Trigonal TiRuIr2Si5 from first principles

TiRuIr2Si5 was derived from TiRuNi2Si5 (P3m1; itself made from NiSi2 by substitution) by replacing Ni by Ir.

How was it computed?
The geometry is from r2SCAN (VASP, 450 eV cutoff) under symmetry constraints. Single-point runs followed with WC (Quantum ESPRESSO). Values from PBEsol (GPAW) and the machine-learned potential PET-OMat-S follow a separate relaxation.

Computing times, on virtual CPUs of a shared AMD EPYC server
Method | k-points | One run
r2SCAN (VASP) | 9×9×3 | not given
PBEsol (GPAW) | 9×9×3 | 2.2 min on 4 CPUs
WC (Quantum ESPRESSO) | 9×9×3 | not given
r2SCAN-L (VASP) | 9×9×3 | not given
MS2 (VASP) | 9×9×3 | not given
PET-OMat-S | n/a | under 1 s on 1 CPU
One run is the wall time to compute the 9-atom cell from scratch, at fixed geometry with those k-points, plus any analysis of its bands, orbitals and charges, which differs between methods.

A machine-learned potential finds that this structure, once disturbed, distorts and gains at least 72 meV per atom. Optical values are for the mean permittivity over polarisations, from direct transitions, broadened by 0.1 eV or more, and lack excitons, local fields and phonons. They have a k-mesh of their own (12×12×4), which can leave them a few per cent off. Free electrons have Gaussian fillings of 0.2 eV here, and an assumed damping of 0.1 eV. In tests on known metals, the reflectance of orange or red light was typically 5 points off, but up to 30 in coloured ones such as copper and gold. In tests on known crystals, the index and extinction at 193 nm were typically 0.1 off, and at times 0.6. The density of states is a broadened average over interpolated bands, and can be 20% or more from the value at the Fermi level itself.

Where are the atoms?
The crystal is trigonal, P3m1 (No. 156), with a = 4.073 Å, c = 9.743 Å. Its sites are Si 1c (2/3, 1/3, 0.926), 1a (0, 0, 0.730), 1b (1/3, 2/3, 0.586), 1c (2/3, 1/3, 0.420), 1b (1/3, 2/3, 0.081); Ti 1a (0, 0, 0.248); Ir 1a (0, 0, 0.991), 1b (1/3, 2/3, 0.340); Ru 1c (2/3, 1/3, 0.677).

What does the calculation predict?
Property | r2SCAN | PBEsol | PET-OMat-S | WC
Formation energy (eV/atom) | −0.577 | −0.557 | −0.529 | n/a
Volume per atom (Å³) | 15.55 | 15.47 | 15.89 | n/a
Reflectance at 589 nm (%) | 45.3 | 44.8 | n/a | n/a
Refractive index at 589 nm | 2.84 | 2.95 | n/a | n/a
Extinction coefficient at 193 nm | 2.32 | 2.52 | n/a | n/a
Density of states at E_F (states/eV per atom) | 0.41 | 0.48 | n/a | 0.50

It has no band gap in r2SCAN.

What is known of its stability?
At 0 K, PET-OMat-S finds it unstable, with imaginary vibration at the zone centre (down to 64i cm⁻¹).